Relaxed structures: B2CS

One point defect at a time was put into B2CS: S-on-C antisite; S vacancy; H interstitial. The perfect cell has 28 atoms. Its lattice was held, and the atoms relaxed.

A neutral S-on-C antisite in B2CS (R3m), 28-atom cell, relaxed in PBEsol (GPAW):
{"group": "R3", "cell": {"a": 7.652, "c": 14.739}, "sites": [["B", "3a", 0, 0, 0.0019], ["B", "3a", 0, 0, 0.4785], ["B", "9b", 0.0464, 0.8105, 0.687], ["B", "9b", 0.0556, 0.7799, 0.1537], ["B", "9b", 0.1397, 0.4295, 0.4806], ["B", "9b", 0.1417, 0.4269, 0.0186], ["C", "9b", 0.042, 0.8091, 0.7934], ["C", "9b", 0.1442, 0.4328, 0.1251], ["S", "3a", 0, 0, 0.1283], ["S", "3a", 0, 0, 0.6252], ["S", "9b", 0.0483, 0.809, 0.2915], ["S", "9b", 0.1398, 0.4233, 0.6222]]}

A neutral S vacancy in B2CS (R3m), 28-atom cell, relaxed in PBEsol (GPAW):
{"group": "R3", "cell": {"a": 7.652, "c": 14.739}, "sites": [["B", "3a", 0, 0, 0.1845], ["B", "3a", 0, 0, 0.7326], ["B", "9b", 0.0425, 0.8267, 0.4023], ["B", "9b", 0.0477, 0.8078, 0.8613], ["B", "9b", 0.1427, 0.4267, 0.1969], ["B", "9b", 0.147, 0.4269, 0.7317], ["C", "3a", 0, 0, 0.8393], ["C", "9b", 0.0478, 0.8125, 0.5074], ["C", "9b", 0.1465, 0.4312, 0.8391], ["S", "9b", 0.0579, 0.8078, 0.0059], ["S", "9b", 0.1409, 0.4171, 0.34]]}

A neutral H interstitial in B2CS (R3m), 28-atom cell, relaxed in PBEsol (GPAW):
29
Lattice="4.3385 -0.835 -4.9129 1.4462 -4.1748 4.9129 -2.8924 -3.3398 -4.9129" pbc="T T T"
B 1.426 -4.179 -9.549
C 1.394 -4.2 -7.972
S -0.027 -5.01 -5.491
S 2.864 -4.996 -5.476
S 1.434 -2.506 -5.51
B 1.42 -5.816 -4.56
B -0.012 -3.347 -4.618
B 2.871 -3.324 -4.592
C 1.433 -5.859 -3.001
C 0.008 -3.375 -3.043
C 2.844 -3.282 -3.018
B 2.841 -6.772 -2.731
B -0.034 -6.679 -2.686
H 4.323 -5.117 -2.661
B 1.435 -4.195 -2.681
B -1.456 -4.139 -2.732
B 0.005 -1.762 -2.742
B 2.834 -1.633 -2.735
B 4.309 -3.673 -2.522
S -0.021 -6.703 -0.632
S 1.408 -4.161 -0.583
S 4.309 -4.123 -0.58
S -0.035 -1.674 -0.603
B -0.029 -5.059 0.244
B 2.846 -5.003 0.29
B 1.411 -2.485 0.314
C -0.024 -5.313 1.789
C 2.845 -5.002 1.862
C 1.433 -2.441 1.892
